Relaxed structures: YRu2P2

In YRu2P2, every Ru atom was replaced by Fe, Co or Os. Each began in the structure of YRu2P2, and the atoms and the lattice relaxed within its symmetry.

YRu2P2 (I4/mmm), relaxed in optB88-vdW (VASP):
{"group": "I4/mmm", "cell": {"a": 4.061, "c": 9.603}, "sites": [["P", "4e", 0, 0, 0.3748], ["Ru", "4d", 0, 0.5, 0.25], ["Y", "2a", 0, 0, 0]]}

YRu2P2 (I4/mmm), relaxed in SG4 (VASP):
{"group": "I4/mmm", "cell": {"a": 4.003, "c": 9.478}, "sites": [["P", "4e", 0, 0, 0.3757], ["Ru", "4d", 0, 0.5, 0.25], ["Y", "2a", 0, 0, 0]]}

YRu2P2 (I4/mmm), relaxed in r2SCAN+rVV10 (our DFT code):
{"group": "I4/mmm", "cell": {"a": 4.023, "c": 9.531}, "sites": [["P", "4e", 0, 0, 0.3744], ["Ru", "4d", 0, 0.5, 0.25], ["Y", "2a", 0, 0, 0]]}

YRu2P2 (I4/mmm), relaxed in HSE06 (our DFT code):
{"group": "I4/mmm", "cell": {"a": 4.017, "c": 9.499}, "sites": [["P", "4e", 0, 0, 0.3735], ["Ru", "4d", 0, 0.5, 0.25], ["Y", "2a", 0, 0, 0]]}

YRu2P2 (I4/mmm), relaxed in HSE12s (our DFT code):
{"group": "I4/mmm", "cell": {"a": 4.008, "c": 9.464}, "sites": [["P", "4e", 0, 0, 0.3733], ["Ru", "4d", 0, 0.5, 0.25], ["Y", "2a", 0, 0, 0]]}

YFe2P2 (I4/mmm), relaxed in PBEsol (our DFT code):
{"group": "I4/mmm", "cell": {"a": 3.779, "c": 9.397}, "sites": [["Fe", "4d", 0, 0.5, 0.25], ["P", "4e", 0, 0, 0.3671], ["Y", "2a", 0, 0, 0]]}

YFe2P2 (I4/mmm), relaxed in r2SCAN+rVV10 (our DFT code):
{"group": "I4/mmm", "cell": {"a": 3.789, "c": 9.472}, "sites": [["Fe", "4d", 0, 0.5, 0.25], ["P", "4e", 0, 0, 0.3653], ["Y", "2a", 0, 0, 0]]}

YFe2P2 (I4/mmm), relaxed in HSE06 (our DFT code):
{"group": "I4/mmm", "cell": {"a": 3.789, "c": 9.326}, "sites": [["Fe", "4d", 0, 0.5, 0.25], ["P", "4e", 0, 0, 0.3648], ["Y", "2a", 0, 0, 0]]}

YFe2P2 (I4/mmm), relaxed in HSE12s (our DFT code):
{"group": "I4/mmm", "cell": {"a": 3.792, "c": 9.222}, "sites": [["Fe", "4d", 0, 0.5, 0.25], ["P", "4e", 0, 0, 0.3642], ["Y", "2a", 0, 0, 0]]}

YCo2P2 (I4/mmm), spin-polarized, relaxed in r2SCAN (our DFT code):
{"group": "I4/mmm", "cell": {"a": 3.836, "c": 9.344}, "sites": [["Co", "4d", 0, 0.5, 0.25], ["P", "4e", 0, 0, 0.3705], ["Y", "2a", 0, 0, 0]]}

YCo2P2 (I4/mmm), spin-polarized, relaxed in r2SCAN+rVV10 (our DFT code):
{"group": "I4/mmm", "cell": {"a": 3.826, "c": 9.315}, "sites": [["Co", "4d", 0, 0.5, 0.25], ["P", "4e", 0, 0, 0.3709], ["Y", "2a", 0, 0, 0]]}

YCo2P2 (I4/mmm), spin-polarized, relaxed in HSE06 (our DFT code):
{"group": "I4/mmm", "cell": {"a": 3.862, "c": 9.152}, "sites": [["Co", "4d", 0, 0.5, 0.25], ["P", "4e", 0, 0, 0.3713], ["Y", "2a", 0, 0, 0]]}

YCo2P2 (I4/mmm), spin-polarized, relaxed in HSE12s (our DFT code):
{"group": "I4/mmm", "cell": {"a": 3.888, "c": 9.066}, "sites": [["Co", "4d", 0, 0.5, 0.25], ["P", "4e", 0, 0, 0.3717], ["Y", "2a", 0, 0, 0]]}

YOs2P2 (I4/mmm), relaxed in PBEsol (our DFT code):
{"group": "I4/mmm", "cell": {"a": 4.057, "c": 9.441}, "sites": [["Os", "4d", 0, 0.5, 0.25], ["P", "4e", 0, 0, 0.3747], ["Y", "2a", 0, 0, 0]]}

YOs2P2 (I4/mmm), relaxed in optB88-vdW (VASP):
{"group": "I4/mmm", "cell": {"a": 4.119, "c": 9.536}, "sites": [["Os", "4d", 0, 0.5, 0.25], ["P", "4e", 0, 0, 0.3743], ["Y", "2a", 0, 0, 0]]}

YOs2P2 (I4/mmm), relaxed in SG4 (VASP):
{"group": "I4/mmm", "cell": {"a": 4.058, "c": 9.424}, "sites": [["Os", "4d", 0, 0.5, 0.25], ["P", "4e", 0, 0, 0.3754], ["Y", "2a", 0, 0, 0]]}

YOs2P2 (I4/mmm), relaxed in r2SCAN+rVV10 (our DFT code):
{"group": "I4/mmm", "cell": {"a": 4.069, "c": 9.465}, "sites": [["Os", "4d", 0, 0.5, 0.25], ["P", "4e", 0, 0, 0.3737], ["Y", "2a", 0, 0, 0]]}

YOs2P2 (I4/mmm), relaxed in HSE06 (our DFT code):
{"group": "I4/mmm", "cell": {"a": 4.067, "c": 9.436}, "sites": [["Os", "4d", 0, 0.5, 0.25], ["P", "4e", 0, 0, 0.3733], ["Y", "2a", 0, 0, 0]]}

YOs2P2 (I4/mmm), relaxed in HSE12s (our DFT code):
{"group": "I4/mmm", "cell": {"a": 4.058, "c": 9.414}, "sites": [["Os", "4d", 0, 0.5, 0.25], ["P", "4e", 0, 0, 0.3732], ["Y", "2a", 0, 0, 0]]}

YFe2P2 (I4/mmm), held on the lattice of YRu2P2, relaxed in r2SCAN (our DFT code):
{"group": "I4/mmm", "cell": {"a": 4.032, "c": 9.568}, "sites": [["Fe", "4d", 0, 0.5, 0.25], ["P", "4e", 0, 0, 0.3604], ["Y", "2a", 0, 0, 0]]}

YFe2P2 (I4/mmm), held on the lattice of YRu2P2, relaxed in PBEsol (our DFT code):
{"group": "I4/mmm", "cell": {"a": 4.007, "c": 9.494}, "sites": [["Fe", "4d", 0, 0.5, 0.25], ["P", "4e", 0, 0, 0.3622], ["Y", "2a", 0, 0, 0]]}

YFe2P2 (I4/mmm), held on the lattice of YRu2P2, relaxed in r2SCAN+rVV10 (our DFT code):
{"group": "I4/mmm", "cell": {"a": 4.023, "c": 9.531}, "sites": [["Fe", "4d", 0, 0.5, 0.25], ["P", "4e", 0, 0, 0.361], ["Y", "2a", 0, 0, 0]]}

YFe2P2 (I4/mmm), held on the lattice of YRu2P2, relaxed in HSE06 (our DFT code):
{"group": "I4/mmm", "cell": {"a": 4.016, "c": 9.5}, "sites": [["Fe", "4d", 0, 0.5, 0.25], ["P", "4e", 0, 0, 0.3594], ["Y", "2a", 0, 0, 0]]}

YFe2P2 (I4/mmm), held on the lattice of YRu2P2, relaxed in HSE12s (our DFT code):
{"group": "I4/mmm", "cell": {"a": 4.007, "c": 9.465}, "sites": [["Fe", "4d", 0, 0.5, 0.25], ["P", "4e", 0, 0, 0.358], ["Y", "2a", 0, 0, 0]]}
